Computed properties of Zn3HgSe4 (Fmm2)

Zn3HgSe4 was modelled from Cd3HgSe4 (Pmm2; itself made from CdSe by substitution) by replacing Cd by Zn, then rearranging the Zn and Hg atoms into a pattern of space group Amm2.

The geometry is from HSE06 (VASP, 450 eV cutoff) under symmetry constraints. Values from r2SCAN (VASP) and the machine-learned potential SevenNet-0 follow a separate relaxation.

Computing times, on virtual CPUs of a shared AMD EPYC server
Method | k-points | One run
HSE06 (VASP) | 2×2×2 | 6.1 min on 16 CPUs
r2SCAN (VASP) | 4×4×3 | 3.3 min on 12 CPUs
TASK (VASP) | 4×4×3 | 7.4 min on 6 CPUs
PBE0 (VASP) | 2×2×2 | 3.8 min on 16 CPUs
SevenNet-0 | n/a | under 1 s on 1 CPU
One run is the wall time to compute the 16-atom cell from scratch, at fixed geometry with those k-points, plus any analysis of its bands, orbitals and charges, which differs between methods. Semilocal runs correct the energies, forces and stresses of HSE06 (VASP) for a coarse k-mesh, and a single run's time leaves them out.

To within 0.02 Å, the relaxed crystal has the higher symmetry I-42m. In a test of crystals so near a higher symmetry, about one in twenty had stopped over 1 meV per atom short of its minimum. Spin-orbit coupling is left out of the properties listed below, though the crystal holds Hg. The HSE06 k-mesh is coarse, which can put its gap about 0.05 eV off.

The crystal is orthorhombic, Fmm2 (No. 42), with a = 8.228 Å, b = 8.230 Å, c = 11.607 Å. Its sites are Se 8c (0, 0.236, 0.1311), 8d (0.264, 0, 0.3688); Zn 8b (1/4, 1/4, 0.2500), 4a (0, 0, 0.9999); Hg 4a (0, 0, 0.5002). Zn has 4 Se at 2.47 to 2.48 Å; Hg has 4 Se at 2.65 to 2.66 Å.

Property | Method and value
Band gap (eV) | HSE06 gives 1.61, r2SCAN gives 1.07
Formation energy (eV/atom) | HSE06 gives −0.722, r2SCAN gives −0.686, SevenNet-0 gives −0.583
Volume per atom (Å³) | HSE06 gives 24.56, r2SCAN gives 24.27, SevenNet-0 gives 25.35
Bulk modulus (GPa) | SevenNet-0 gives 52
Harmonic-mean electron mass (m_e) | r2SCAN gives 0.092
Harmonic-mean hole mass (m_e) | r2SCAN gives 0.22

In HSE06 the valence edge is mainly Se p; the conduction edge is mainly Se s, Zn s and Hg s. PBE0 typically makes a semiconductor's gap 0.5 eV too wide. The hybrid PBE0 in the program VASP disagrees on the band gap, giving 2.25 eV. PBEsol in the program VASP disagrees on the band gap, giving 0.55 eV.

At 0 K, SevenNet-0 finds no imaginary vibration at the zone centre.